In3Ga2NAs4 (Cm)

In3Ga2NAs4 was modelled from In3Ga2PAs4 (Cm; itself made from InAs by substitution) by replacing P by N.

How was it computed?
The geometry is from r2SCAN (VASP, 520 eV cutoff) under symmetry constraints. Single-point runs followed with mBJ (VASP). Values from PBEsol (Quantum ESPRESSO) follow a separate relaxation.

Computing times, on virtual CPUs of a shared Intel Xeon server
Method | k-points | One run
r2SCAN (VASP) | 7×7×7 | not given
PBEsol (Quantum ESPRESSO) | 7×7×7 | 4.9 min on 16 CPUs
mBJ (VASP) | 7×7×7 | not given
SCAN+rVV10 (VASP) | 7×7×7 | not given
One run is the wall time to compute the 10-atom cell from scratch, at fixed geometry with those k-points, plus any analysis of its bands, orbitals and charges, which differs between methods.

What does the calculation predict?
Method | Band gap (eV) | Formation energy (eV/atom) | Volume per atom (Å³)
r2SCAN | 0.00 | −0.303 | 23.16
mBJ | 0.22 | n/a | n/a
PBEsol | 0.00 | −0.157 | 22.94

It has no band gap in r2SCAN. The tight-binding model GFN1-xTB has no result, as it failed a test of convergence.

What is known of its stability?
At 0 K, the machine-learned potential PET-OMAD-S finds no imaginary vibration in a supercell of 80 atoms.

Where are the atoms?
The crystal is monoclinic (Cm). Its primitive cell in JSON:
{"lattice_angstrom": [[0.0, -4.0455, 0.0], [-6.6459, 2.0228, 0.0172], [-1.7901, 2.0228, -8.6098]], "species": ["N", "Ga", "Ga", "As", "As", "As", "As", "In", "In", "In"], "fractional": [[0.1929, 0.5895, 0.7964], [0.5888, 0.033, 0.1447], [0.0351, 0.3063, 0.7639], [0.9982, 0.0064, 0.99], [0.7814, 0.3845, 0.1784], [0.6048, 0.8077, 0.402], [0.423, 0.2148, 0.6312], [0.3933, 0.4367, 0.3498], [0.2073, 0.8305, 0.5842], [0.775, 0.6407, 0.9094]]}